Relaxed structures: V4Pt

In V4Pt, every V atom was replaced by Ti, Nb, Mo or Ta. Each began in the structure of V4Pt, and the atoms and the lattice relaxed within its symmetry.

V4Pt (R-3m), relaxed in AM05 (VASP):
{"group": "R-3m", "cell": {"a": 4.207, "c": 12.899}, "sites": [["Pt", "3a", 0, 0, 0], ["V", "6c", 0, 0, 0.2024], ["V", "6c", 0, 0, 0.4068]]}

V4Pt (R-3m), relaxed in MS1 (VASP):
{"group": "R-3m", "cell": {"a": 4.233, "c": 12.985}, "sites": [["Pt", "3a", 0, 0, 0], ["V", "6c", 0, 0, 0.2014], ["V", "6c", 0, 0, 0.4056]]}

V4Pt (R-3m), relaxed in HSE06 (our DFT code):
{"group": "R-3m", "cell": {"a": 4.202, "c": 13.035}, "sites": [["Pt", "3a", 0, 0, 0], ["V", "6c", 0, 0, 0.201], ["V", "6c", 0, 0, 0.4084]]}

V4Pt (R-3m), relaxed in LDA (SIESTA):
{"group": "R-3m", "cell": {"a": 4.177, "c": 12.811}, "sites": [["Pt", "3a", 0, 0, 0], ["V", "6c", 0, 0, 0.2024], ["V", "6c", 0, 0, 0.4074]]}

Ti4Pt (R-3m), relaxed in HSE06 (our DFT code):
{"group": "R-3m", "cell": {"a": 4.473, "c": 13.878}, "sites": [["Pt", "3a", 0, 0, 0], ["Ti", "6c", 0, 0, 0.1886], ["Ti", "6c", 0, 0, 0.4028]]}

Ti4Pt (R-3m), relaxed in LDA (SIESTA):
{"group": "R-3m", "cell": {"a": 4.38, "c": 13.643}, "sites": [["Pt", "3a", 0, 0, 0], ["Ti", "6c", 0, 0, 0.1928], ["Ti", "6c", 0, 0, 0.4012]]}

Nb4Pt (R-3m), relaxed in r2SCAN+SOC (our DFT code):
{"group": "R-3m", "cell": {"a": 4.629, "c": 14.005}, "sites": [["Nb", "6c", 0, 0, 0.2], ["Nb", "6c", 0, 0, 0.4023], ["Pt", "3a", 0, 0, 0]]}

Nb4Pt (R-3m), relaxed in HSE06 (our DFT code):
{"group": "R-3m", "cell": {"a": 4.612, "c": 13.941}, "sites": [["Nb", "6c", 0, 0, 0.2], ["Nb", "6c", 0, 0, 0.4031], ["Pt", "3a", 0, 0, 0]]}

Nb4Pt (R-3m), relaxed in LDA (SIESTA):
{"group": "R-3m", "cell": {"a": 4.569, "c": 13.814}, "sites": [["Nb", "6c", 0, 0, 0.2005], ["Nb", "6c", 0, 0, 0.402], ["Pt", "3a", 0, 0, 0]]}

Mo4Pt (R-3m), relaxed in HSE06 (our DFT code):
{"group": "R-3m", "cell": {"a": 4.446, "c": 13.484}, "sites": [["Mo", "6c", 0, 0, 0.2102], ["Mo", "6c", 0, 0, 0.4105], ["Pt", "3a", 0, 0, 0]]}

Mo4Pt (R-3m), relaxed in LDA (SIESTA):
{"group": "R-3m", "cell": {"a": 4.425, "c": 13.391}, "sites": [["Mo", "6c", 0, 0, 0.2099], ["Mo", "6c", 0, 0, 0.4092], ["Pt", "3a", 0, 0, 0]]}

Ta4Pt (R-3m), relaxed in PBEsol (our DFT code):
{"group": "R-3m", "cell": {"a": 4.597, "c": 13.959}, "sites": [["Pt", "3a", 0, 0, 0], ["Ta", "6c", 0, 0, 0.1989], ["Ta", "6c", 0, 0, 0.4011]]}

Ta4Pt (R-3m), relaxed in AM05 (VASP):
{"group": "R-3m", "cell": {"a": 4.59, "c": 13.941}, "sites": [["Pt", "3a", 0, 0, 0], ["Ta", "6c", 0, 0, 0.1989], ["Ta", "6c", 0, 0, 0.401]]}

Ta4Pt (R-3m), relaxed in MS1 (VASP):
{"group": "R-3m", "cell": {"a": 4.592, "c": 13.943}, "sites": [["Pt", "3a", 0, 0, 0], ["Ta", "6c", 0, 0, 0.1989], ["Ta", "6c", 0, 0, 0.4011]]}

Ta4Pt (R-3m), relaxed in r2SCAN+SOC (our DFT code):
{"group": "R-3m", "cell": {"a": 4.618, "c": 14.053}, "sites": [["Pt", "3a", 0, 0, 0], ["Ta", "6c", 0, 0, 0.1986], ["Ta", "6c", 0, 0, 0.4011]]}

Ta4Pt (R-3m), relaxed in HSE06 (our DFT code):
{"group": "R-3m", "cell": {"a": 4.621, "c": 14.037}, "sites": [["Pt", "3a", 0, 0, 0], ["Ta", "6c", 0, 0, 0.1989], ["Ta", "6c", 0, 0, 0.4019]]}

Ta4Pt (R-3m), relaxed in LDA (SIESTA):
{"group": "R-3m", "cell": {"a": 4.555, "c": 13.826}, "sites": [["Pt", "3a", 0, 0, 0], ["Ta", "6c", 0, 0, 0.1994], ["Ta", "6c", 0, 0, 0.4012]]}

Ti4Pt (R-3m), held on the lattice of V4Pt, relaxed in r2SCAN (our DFT code):
{"group": "R-3m", "cell": {"a": 4.231, "c": 13.031}, "sites": [["Pt", "3a", 0, 0, 0], ["Ti", "6c", 0, 0, 0.1946], ["Ti", "6c", 0, 0, 0.4012]]}

Ti4Pt (R-3m), held on the lattice of V4Pt, relaxed in PBEsol (our DFT code):
{"group": "R-3m", "cell": {"a": 4.21, "c": 12.914}, "sites": [["Pt", "3a", 0, 0, 0], ["Ti", "6c", 0, 0, 0.1959], ["Ti", "6c", 0, 0, 0.401]]}

Ti4Pt (R-3m), held on the lattice of V4Pt, relaxed in r2SCAN+SOC (our DFT code):
{"group": "R-3m", "cell": {"a": 4.231, "c": 13.021}, "sites": [["Pt", "3a", 0, 0, 0], ["Ti", "6c", 0, 0, 0.1947], ["Ti", "6c", 0, 0, 0.4011]]}

Ti4Pt (R-3m), held on the lattice of V4Pt, relaxed in HSE06 (our DFT code):
{"group": "R-3m", "cell": {"a": 4.202, "c": 13.034}, "sites": [["Pt", "3a", 0, 0, 0], ["Ti", "6c", 0, 0, 0.1928], ["Ti", "6c", 0, 0, 0.4016]]}

Ti4Pt (R-3m), held on the lattice of V4Pt, relaxed in LDA (SIESTA):
{"group": "R-3m", "cell": {"a": 4.177, "c": 12.812}, "sites": [["Pt", "3a", 0, 0, 0], ["Ti", "6c", 0, 0, 0.1967], ["Ti", "6c", 0, 0, 0.4013]]}
